Orthorhombic Y3Ag2HgMg3 from first principles

Y3Ag2HgMg3 was modelled from YAgGe (P-62m) by replacing Ge by Mg, then replacing 33.3% of the Ag by Au in an ordered pattern, then replacing Au by Hg.

Method
r2SCAN: meta-GGA DFT (our DFT code), gave the structure
PBEsol: plane-wave DFT (our DFT code), relaxed for itself
PET-OMAD-S: machine-learned potential, relaxed for itself

Computing times, on virtual CPUs of a shared Intel Xeon (Granite Rapids) server
Method | k-points | One run
r2SCAN (our DFT code) | 5×5×7 | 3.3 min on 1 CPU
r2SCAN (VASP) | 5×5×7 | not given
PBEsol (our DFT code) | 5×5×7 | 1.9 min on 1 CPU
r2SCAN+rVV10 (VASP) | 5×5×7 | not given
PET-OMAD-S | n/a | under 1 s on 1 CPU
One run is the wall time to compute the 9-atom cell from scratch, at fixed geometry with those k-points, plus any analysis of its bands, orbitals and charges, which differs between methods.

The density of states is a broadened average over interpolated bands, and can be 20% or more from the value at the Fermi level itself.

Structure
The crystal is orthorhombic (Amm2). Its primitive cell in extended XYZ format, in Å:
9
Lattice="3.6796 6.0987 0 -7.3592 0 0 0 0 4.7398" pbc="T T T"
Mg 0.048 4.01 2.37
Mg -3.632 2.089 2.37
Mg -0.077 0 0
Y -3.245 0 0
Y -2.015 3.432 0
Y -5.695 2.667 0
Hg -5.597 0 2.37
Ag -0.932 1.44 2.37
Ag 2.748 4.659 2.37

Properties
Property | Method and value
Formation energy (eV/atom) | r2SCAN gives −0.178, PBEsol gives −0.195, PET-OMAD-S gives −0.193
Volume per atom (Å³) | r2SCAN gives 23.64, PBEsol gives 22.83, PET-OMAD-S gives 22.82
Bulk modulus (GPa) | PET-OMAD-S gives 54
Density of states at E_F (states/eV per atom) | r2SCAN gives 0.97, PBEsol gives 1.01

It has no band gap in r2SCAN.

Stability
At 0 K, PET-OMAD-S finds a vibration that is very soft or unstable.